Relaxed structures: GeSb2SeTe3

In a sheet of GeSb2SeTe3, one Te atom in 12 (next to 3 Ge) was replaced by I or Bi. All runs used one cell of 28 atoms, in which the atoms and the in-plane lattice relaxed.

A sheet of GeSb2SeTe3, relaxed in PBEsol (VASP):
28
Lattice="8.2721 0 0 -4.1361 7.1639 0 0 0 23.7486" pbc="T T F"
Te 0 0 6.56
Te 4.136 0 6.56
Te -2.068 3.582 6.56
Te 2.068 3.582 6.56
Ge 0 2.388 7.993
Ge 4.136 2.388 7.993
Ge -2.068 5.97 7.993
Ge 2.068 5.97 7.993
Se 2.068 1.194 9.912
Se 6.204 1.194 9.912
Se 0 4.776 9.912
Se 4.136 4.776 9.912
Sb 0 0 11.413
Sb 4.136 0 11.413
Sb -2.068 3.582 11.413
Sb 2.068 3.582 11.413
Te 0 2.388 13.418
Te 4.136 2.388 13.418
Te -2.068 5.97 13.418
Te 2.068 5.97 13.418
Sb 2.068 1.194 15.457
Sb 6.204 1.194 15.457
Sb 0 4.776 15.457
Sb 4.136 4.776 15.457
Te 0 0 17.207
Te 4.136 0 17.207
Te -2.068 3.582 17.207
Te 2.068 3.582 17.207

I substituting for Te (next to 3 Ge) in a sheet of GeSb2SeTe3, 1 in 12, relaxed in PBEsol (VASP):
28
Lattice="8.3392 0 0 -4.1696 7.222 0 0 0 23.7486" pbc="T T F"
I 0 0 6.582
Te -2.066 3.622 6.577
Te 2.066 3.622 6.577
Te 0 7.2 6.577
Ge 4.17 2.407 8.013
Ge 0 2.566 8.079
Ge -1.947 5.939 8.079
Ge 1.947 5.939 8.079
Se 2.104 1.215 9.918
Se 6.235 1.215 9.918
Se 0 4.815 9.874
Se 4.17 4.793 9.918
Sb 0 0 11.374
Sb 4.17 0.04 11.437
Sb 2.119 3.591 11.437
Sb 6.22 3.591 11.437
Te 0 2.396 13.377
Te 4.17 2.407 13.397
Te -2.094 6.024 13.377
Te 2.094 6.024 13.377
Sb 0 4.815 15.422
Sb 2.082 1.202 15.458
Sb 6.257 1.202 15.458
Sb 4.17 4.818 15.458
Te 0 0 17.179
Te -2.076 3.616 17.156
Te 2.076 3.616 17.156
Te 0 7.211 17.156

Bi substituting for Te (next to 3 Ge) in a sheet of GeSb2SeTe3, 1 in 12, spin-polarized, relaxed in PBEsol (VASP):
28
Lattice="8.2656 0 0 -4.1328 7.1582 0 0 0 23.7486" pbc="T T F"
Bi 0 0 6.412
Te -2.058 3.584 6.594
Te 2.058 3.584 6.594
Te 0 7.149 6.594
Ge 0 2.359 7.938
Ge -2.09 5.979 7.938
Ge 2.09 5.979 7.938
Ge 4.133 2.386 8.02
Se 2.063 1.191 9.924
Se 6.202 1.191 9.924
Se 0 4.772 9.872
Se 4.133 4.776 9.924
Sb -2.056 3.585 11.407
Sb 2.056 3.585 11.407
Sb 0 7.147 11.407
Sb 0 0 11.454
Te 0 2.393 13.438
Te 4.133 2.386 13.427
Te -2.061 5.962 13.438
Te 2.061 5.962 13.438
Sb 2.071 1.196 15.454
Sb 6.194 1.196 15.454
Sb 0 4.772 15.503
Sb 4.133 4.766 15.454
Te 0 0 17.205
Te 4.133 0.015 17.229
Te 2.079 3.572 17.229
Te 6.186 3.572 17.229
